Ta4Se3S5 (R3m)

This crystal was modelled from TaSe2 (R-3m) by replacing 62.5% of the Se by S in an ordered pattern, then rearranging the S and Se atoms into a pattern of space group R3m.

Method
Our DFT code relaxed the cell in r2SCAN+D3(BJ), with our DFT code's soft PAW datasets, plane waves to 500 eV, Gaussian smearing of 0.1 eV. That geometry also served for the hybrid HSE06+D3(BJ) (our DFT code). A copy was also relaxed with rVV10 (our DFT code).

Computing times, on virtual CPUs of a shared AMD EPYC server
Method | k-points | One run
r2SCAN+D3(BJ) (our DFT code) | 5×5×5 | 88 s on 1 CPU
r2SCAN+D3(BJ) (GPAW) | 5×5×5 | not given
rVV10 (our DFT code) | 5×5×5 | 44 s on 1 CPU
rSCAN (GPAW) | 5×5×5 | not given
TM (VASP) | 5×5×5 | not given
HSE06+D3(BJ) (our DFT code) | 5×5×5 | 1.7 min on 6 CPUs
HISS+SOC (our DFT code) | 5×5×5 | 5.9 min on 16 CPUs
One run is the wall time to compute the 12-atom cell from scratch, at fixed geometry with those k-points, plus any analysis of its bands, orbitals and charges, which differs between methods.

The formation energy's elemental references include the S8 molecule. HSE06+D3(BJ) tends to make a metal's bands too wide and its moments too large, so a GGA is often nearer to measurement. The density of states is a broadened average over interpolated bands, and can be 20% or more from the value at the Fermi level itself. The k-mesh alone can make changes of about 3% in the density of states, so its trend here is hardly resolved.

Structure
{"space_group": "R3m (No. 160, hexagonal axes)", "abc_angstrom": [6.809, 6.809, 18.644], "angles": [90, 90, 120], "sites": [["S", "3a", 0, 0, 0.2516], ["S", "9b", 0.5004, 0.0008, 0.2501], ["S", "3a", 0, 0, 0.7446], ["Se", "9b", 0.1669, 0.3338, 0.087], ["Ta", "3a", 0, 0, 0.9971], ["Ta", "9b", 0.1686, 0.3372, 0.3303]]}

Properties
Formation energy (eV/atom): r2SCAN+D3(BJ) gives −1.124, rVV10 gives −0.973
Volume per atom (Å³): r2SCAN+D3(BJ) gives 20.79, rVV10 gives 21.46
Bulk modulus (GPa): rVV10 gives 44
Density of states within 0.4 eV of E_F (states/eV per atom): r2SCAN+D3(BJ) gives 0.45, HSE06+D3(BJ) gives 0.37, rVV10 gives 0.49
Shear modulus (GPa): rVV10 gives 22

It has no band gap in r2SCAN+D3(BJ), and the states at the Fermi level are mainly Ta d. It has none in HSE06+D3(BJ) or HISS+SOC either.

Stability
At 0 K, rVV10 finds no imaginary vibration at the zone centre.